Relaxed structures: Fe

In pure Fe, every Fe atom was replaced by Co, Ni, Cu or Ru. Each began in the structure of Fe, and the atoms and the lattice relaxed within its symmetry.

Co (Im-3m), spin-polarized, unstable to distortion according to a learned potential, relaxed in PBEsol (VASP):
{"group": "Im-3m", "cell": {"a": 2.762}, "sites": [["Co", "2a", 0, 0, 0]]}

Cu (Im-3m), unstable to distortion according to a learned potential, relaxed in PBEsol (VASP):
{"group": "Im-3m", "cell": {"a": 2.835}, "sites": [["Cu", "2a", 0, 0, 0]]}
